Computed properties of MgCd2Y3PtCu2 (Amm2)

MgCd2Y3PtCu2 was built from Mg3Y3PtCu2 (P-62m) by replacing 66.7% of the Mg by Cd in an ordered pattern.

Method
The geometry is from r2SCAN (VASP, 500 eV cutoff) under symmetry constraints. Values from PBEsol (GPAW) and the machine-learned potential PET-OMat-S follow a separate relaxation.

Computing times, on virtual CPUs of a shared Intel Xeon server
Method | k-points | One run
r2SCAN (VASP) | 5×5×8 | not given
PBEsol (GPAW) | 5×5×8 | 2.2 min on 4 CPUs
rSCAN (GPAW) | 5×5×8 | 3.8 min on 8 CPUs
MS-B86bl (VASP) | 5×5×8 | not given
PET-OMat-S | n/a | under 1 s on 1 CPU
One run is the wall time to compute the 9-atom cell from scratch, at fixed geometry with those k-points, plus any analysis of its bands, orbitals and charges, which differs between methods.

Optical values are for the mean permittivity over polarisations, from direct transitions, broadened by 0.1 eV or more, and lack excitons, local fields and phonons. They have a k-mesh of their own (8×8×12), which can leave them a few per cent off. Free electrons have Gaussian fillings of 0.2 eV here, and an assumed damping of 0.1 eV. In tests on known metals, the reflectance of orange or red light was typically 5 points off, but up to 30 in coloured ones such as copper and gold. In tests on known crystals, the index and extinction at 193 nm were typically 0.1 off, and at times 0.6. The density of states is a broadened average over interpolated bands, and can be 20% or more from the value at the Fermi level itself.

Structure
The crystal is orthorhombic (Amm2). Its primitive cell in POSCAR format:
MgCd2Y3PtCu2
1.0
7.4006 -0.0445 0
-3.7389 6.3868 0
0 0 4.0775
Cd Mg Cu Y Pt
2 1 2 3 1
Direct
0.9976 0.2579 0.5
0.2579 0.9976 0.5
0.7568 0.7568 0.5
0.6657 0.3395 0.5
0.3395 0.6657 0.5
0.0045 0.5959 0
0.5959 0.0045 0
0.3951 0.3951 0
0.9869 0.9869 0

Stability
At 0 K, PET-OMat-S finds no imaginary vibration in a supercell of 18 atoms. Its r2SCAN energy of mixing from Mg3Y3PtCu2 and Cd3Y3PtCu2 in the P-62m structure is −8 meV/atom.

Properties
Formation energy (eV/atom): r2SCAN gives −0.495, PBEsol gives −0.462, PET-OMat-S gives −0.473
Volume per atom (Å³): r2SCAN gives 21.34, PBEsol gives 20.61, PET-OMat-S gives 21.61
Reflectance at 589 nm (%): r2SCAN gives 58.2, PBEsol gives 58.6
Refractive index at 589 nm: r2SCAN gives 2.05, PBEsol gives 2.18
Extinction coefficient at 193 nm: r2SCAN gives 1.70, PBEsol gives 1.74
Bulk modulus (GPa): PET-OMat-S gives 72
Density of states within 0.4 eV of E_F (states/eV per atom): r2SCAN gives 0.77, PBEsol gives 0.81

It has no band gap in r2SCAN.